Relaxed structures: HfTiN2

Films of HfTiN2 with (11-20) faces were cut to different thicknesses. Each has the bulk's composition, and bare surfaces. Indices refer to the conventional cell of the ordered crystal (P63/mmc). The in-plane lattice was held at the bulk's, and all atoms relaxed.

HfTiN2 (P63/mmc), relaxed in PBEsol:
{"group": "P6_3/mmc", "cell": {"a": 3.072, "c": 10.238}, "sites": [["Hf", "2a", 0, 0, 0], ["N", "4f", "1/3", "2/3", 0.6253], ["Ti", "2c", "1/3", "2/3", 0.25]]}

The (11-20) surface of HfTiN2 (P63/mmc), 4.6 Å film, relaxed in r2SCAN:
24
Lattice="10.3124 0 0 0 5.3592 0 0 0 16.0716" pbc="T T F"
Hf 0 2.68 6.479
Hf 5.156 2.68 6.479
Ti 7.734 0.405 6.637
N 1.245 0.981 6.569
N 3.911 0.981 6.569
N 6.401 4.379 6.569
N 9.067 4.379 6.569
Ti 2.578 4.954 6.637
Hf 0 0 8.036
Hf 5.156 0 8.036
N 6.358 1.797 8.036
N 9.11 1.797 8.036
Ti 2.578 1.929 8.036
Ti 7.734 3.43 8.036
N 1.202 3.562 8.036
N 3.954 3.562 8.036
Ti 7.734 0.405 9.435
Ti 2.578 4.954 9.435
N 1.245 0.981 9.503
N 3.911 0.981 9.503
N 6.401 4.379 9.503
N 9.067 4.379 9.503
Hf 0 2.68 9.592
Hf 5.156 2.68 9.592

The (11-20) surface of HfTiN2 (P63/mmc), 4.6 Å film, relaxed in PBEsol:
24
Lattice="10.2377 0 0 0 5.3202 0 0 0 16.0716" pbc="T T F"
Hf 0 2.66 6.507
Hf 5.119 2.66 6.507
N 1.247 0.967 6.563
N 3.872 0.967 6.563
N 6.366 4.353 6.563
N 8.99 4.353 6.563
Ti 7.678 0.445 6.673
Ti 2.559 4.875 6.673
Hf 0 0 8.036
Hf 5.119 0 8.036
N 6.335 1.781 8.036
N 9.021 1.781 8.036
Ti 2.559 1.907 8.036
Ti 7.678 3.413 8.036
N 1.217 3.539 8.036
N 3.902 3.539 8.036
Ti 7.678 0.445 9.399
Ti 2.559 4.875 9.399
N 1.247 0.967 9.509
N 3.872 0.967 9.509
N 6.366 4.353 9.509
N 8.99 4.353 9.509
Hf 0 2.66 9.565
Hf 5.119 2.66 9.565

The (11-20) surface of HfTiN2 (P63/mmc), 6.1 Å film, relaxed in r2SCAN:
32
Lattice="10.3124 0 0 0 5.3592 0 0 0 17.6074" pbc="T T F"
Hf 0 2.68 6.504
Hf 5.156 2.68 6.504
Ti 7.734 0.437 6.646
N 1.245 0.963 6.592
N 3.912 0.963 6.592
N 6.401 4.396 6.592
N 9.068 4.396 6.592
Ti 2.578 4.922 6.646
N 6.399 1.759 7.92
N 9.069 1.759 7.92
N 1.243 3.6 7.92
N 3.913 3.6 7.92
Hf 0 0 7.979
Hf 5.156 0 7.979
Ti 2.578 1.918 8.024
Ti 7.734 3.441 8.024
Ti 7.734 0.762 9.584
Hf 0 2.68 9.628
Hf 5.156 2.68 9.628
Ti 2.578 4.597 9.584
N 1.243 0.92 9.687
N 3.913 0.92 9.687
N 6.399 4.439 9.687
N 9.069 4.439 9.687
N 6.401 1.716 11.015
N 9.068 1.716 11.015
Ti 2.578 2.243 10.961
Ti 7.734 3.116 10.961
N 1.245 3.643 11.015
N 3.912 3.643 11.015
Hf 0 0 11.104
Hf 5.156 0 11.104

The (11-20) surface of HfTiN2 (P63/mmc), 6.1 Å film, relaxed in PBEsol:
32
Lattice="10.2377 0 0 0 5.3202 0 0 0 17.6074" pbc="T T F"
Hf 0 2.66 6.538
Hf 5.119 2.66 6.538
N 1.25 0.954 6.591
N 3.869 0.954 6.591
N 6.369 4.366 6.591
N 8.988 4.366 6.591
Ti 7.678 0.459 6.661
Ti 2.559 4.861 6.661
N 6.374 1.749 7.935
N 8.983 1.749 7.935
N 1.255 3.571 7.935
N 3.864 3.571 7.935
Hf 0 0 7.985
Hf 5.119 0 7.985
Ti 2.559 1.901 8.033
Ti 7.678 3.419 8.033
Ti 7.678 0.759 9.575
Hf 0 2.66 9.623
Hf 5.119 2.66 9.623
Ti 2.559 4.561 9.575
N 1.255 0.911 9.673
N 3.864 0.911 9.673
N 6.374 4.409 9.673
N 8.983 4.409 9.673
Ti 2.559 2.201 10.947
Ti 7.678 3.119 10.947
N 6.369 1.706 11.016
N 8.988 1.706 11.016
N 1.25 3.614 11.016
N 3.869 3.614 11.016
Hf 0 0 11.07
Hf 5.119 0 11.07

The (11-20) surface of HfTiN2 (P63/mmc), 7.7 Å film, relaxed in r2SCAN:
40
Lattice="10.3124 0 0 0 5.3592 0 0 0 19.1432" pbc="T T F"
Hf 0 2.68 6.475
Hf 5.156 2.68 6.475
N 1.248 0.955 6.586
N 3.908 0.955 6.586
N 6.405 4.404 6.586
N 9.064 4.404 6.586
Ti 7.734 0.482 6.661
Ti 2.578 4.877 6.661
N 6.401 1.783 7.931
N 9.068 1.783 7.931
N 1.244 3.576 7.931
N 3.912 3.576 7.931
Hf 0 0 7.987
Hf 5.156 0 7.987
Ti 2.578 1.865 8.021
Ti 7.734 3.494 8.021
Ti 7.734 0.791 9.572
N 1.278 0.956 9.572
N 3.879 0.956 9.572
Hf 0 2.68 9.572
Hf 5.156 2.68 9.572
N 6.434 4.403 9.572
N 9.035 4.403 9.572
Ti 2.578 4.568 9.572
Ti 2.578 1.865 11.123
Ti 7.734 3.494 11.123
Hf 0 0 11.156
Hf 5.156 0 11.156
N 6.401 1.783 11.212
N 9.068 1.783 11.212
N 1.244 3.576 11.212
N 3.912 3.576 11.212
Ti 7.734 0.482 12.482
Ti 2.578 4.877 12.482
N 1.248 0.955 12.557
N 3.908 0.955 12.557
N 6.405 4.404 12.557
N 9.064 4.404 12.557
Hf 0 2.68 12.668
Hf 5.156 2.68 12.668

The (11-20) surface of HfTiN2 (P63/mmc), 7.7 Å film, relaxed in PBEsol:
40
Lattice="10.2377 0 0 0 5.3202 0 0 0 19.1432" pbc="T T F"
Hf 0 2.66 6.515
Hf 5.119 2.66 6.515
N 1.251 0.944 6.589
N 3.868 0.944 6.589
N 6.37 4.376 6.589
N 8.987 4.376 6.589
Ti 7.678 0.507 6.69
Ti 2.559 4.813 6.69
Hf 0 0 7.999
Hf 5.119 0 7.999
N 6.373 1.77 7.951
N 8.984 1.77 7.951
Ti 2.559 1.855 8.03
Ti 7.678 3.465 8.03
N 1.254 3.551 7.951
N 3.865 3.551 7.951
Ti 7.678 0.786 9.572
N 1.287 0.944 9.572
N 3.832 0.944 9.572
Hf 0 2.66 9.572
Hf 5.119 2.66 9.572
N 6.406 4.376 9.572
N 8.951 4.376 9.572
Ti 2.559 4.534 9.572
Hf 0 0 11.144
Hf 5.119 0 11.144
Ti 2.559 1.855 11.113
Ti 7.678 3.465 11.113
N 6.373 1.77 11.192
N 8.984 1.77 11.192
N 1.254 3.551 11.192
N 3.865 3.551 11.192
Ti 7.678 0.507 12.453
Ti 2.559 4.813 12.453
N 1.251 0.944 12.554
N 3.868 0.944 12.554
Hf 0 2.66 12.628
Hf 5.119 2.66 12.628
N 6.37 4.376 12.554
N 8.987 4.376 12.554
